Relaxed structures: CrNbS4

In a sheet of CrNbS4, every Cr atom was replaced by Fe or Co. Each began in the structure of CrNbS4, and the atoms and the in-plane lattice relaxed within its symmetry.

A sheet of CrNbS4, spin-polarized, relaxed in PBE (Quantum ESPRESSO):
6
Lattice="5.5632 0 0 0 3.2249 0 0 0 16.1086" pbc="T T F"
S 3.794 0 6.487
S 0.854 1.612 6.593
Cr 5.508 0 8.058
Nb 2.813 1.612 8.058
S 0.854 1.612 9.523
S 3.794 0 9.628

A sheet of CrNbS4, spin-polarized, relaxed in PBEsol (VASP):
6
Lattice="5.483 0 0 0 3.1762 0 0 0 16.1086" pbc="T T F"
S 3.752 0 6.486
S 0.825 1.588 6.6
Cr 5.432 0 8.058
Nb 2.777 1.588 8.058
S 0.825 1.588 9.515
S 3.752 0 9.629

A sheet of CrNbS4, spin-polarized, relaxed in LDA (SIESTA) (doubtful):
6
Lattice="5.4517 0 0 0 3.1614 0 0 0 16.1086" pbc="T T F"
S 3.721 0 6.507
S 0.823 1.581 6.598
Cr 5.418 0 8.058
Nb 2.757 1.581 8.058
S 0.823 1.581 9.518
S 3.721 0 9.609

A sheet of CoNbS4, relaxed in PBE (Quantum ESPRESSO):
6
Lattice="5.3902 0 0 0 3.3592 0 0 0 16.1354" pbc="T T F"
S 3.674 0 6.528
S 0.775 1.68 6.67
Co 0.042 0 8.068
Nb 2.738 1.68 8.068
S 0.775 1.68 9.466
S 3.674 0 9.608

A sheet of CoNbS4, relaxed in PBEsol (VASP):
6
Lattice="5.3014 0 0 0 3.3153 0 0 0 16.1354" pbc="T T F"
S 3.628 0 6.524
S 0.744 1.658 6.681
Co 0.042 0 8.068
Nb 2.701 1.658 8.068
S 0.744 1.658 9.455
S 3.628 0 9.612

A sheet of CoNbS4, relaxed in LDA (SIESTA):
6
Lattice="5.2456 0 0 0 3.2792 0 0 0 16.1354" pbc="T T F"
S 3.577 0 6.512
S 0.748 1.64 6.667
Co 0.038 0 8.068
Nb 2.678 1.64 8.068
S 0.748 1.64 9.468
S 3.577 0 9.623
